Relaxed structures: TiRh7

One point defect at a time was put into TiRh7: Ti vacancy; Rh-on-Ti antisite. The perfect cell has 32 atoms. Its lattice was held, and the atoms relaxed.

A neutral Ti vacancy in TiRh7 (Fm-3m), 32-atom cell, relaxed in r2SCAN:
{"group": "Pm-3m", "cell": {"a": 7.617}, "sites": [["Rh", "1b", 0.5, 0.5, 0.5], ["Rh", "3d", 0, 0, 0.5], ["Rh", "12i", 0, 0.2488, 0.2488], ["Rh", "12j", 0.2499, 0.2499, 0.5], ["Ti", "3c", 0, 0.5, 0.5]]}

A neutral Ti vacancy in TiRh7 (Fm-3m), 32-atom cell, relaxed in PBEsol:
{"group": "Pm-3m", "cell": {"a": 7.576}, "sites": [["Rh", "1b", 0.5, 0.5, 0.5], ["Rh", "3d", 0, 0, 0.5], ["Rh", "12i", 0, 0.2483, 0.2483], ["Rh", "12j", 0.2498, 0.2498, 0.5], ["Ti", "3c", 0, 0.5, 0.5]]}

A neutral Rh-on-Ti antisite in TiRh7 (Fm-3m), 32-atom cell, relaxed in r2SCAN:
{"group": "Pm-3m", "cell": {"a": 7.617}, "sites": [["Rh", "1a", 0, 0, 0], ["Rh", "1b", 0.5, 0.5, 0.5], ["Rh", "3d", 0, 0, 0.5], ["Rh", "12i", 0, 0.25, 0.25], ["Rh", "12j", 0.2494, 0.2494, 0.5], ["Ti", "3c", 0, 0.5, 0.5]]}

A neutral Rh-on-Ti antisite in TiRh7 (Fm-3m), 32-atom cell, relaxed in PBEsol:
{"group": "Pm-3m", "cell": {"a": 7.576}, "sites": [["Rh", "1a", 0, 0, 0], ["Rh", "1b", 0.5, 0.5, 0.5], ["Rh", "3d", 0, 0, 0.5], ["Rh", "12i", 0, 0.2497, 0.2497], ["Rh", "12j", 0.2494, 0.2494, 0.5], ["Ti", "3c", 0, 0.5, 0.5]]}
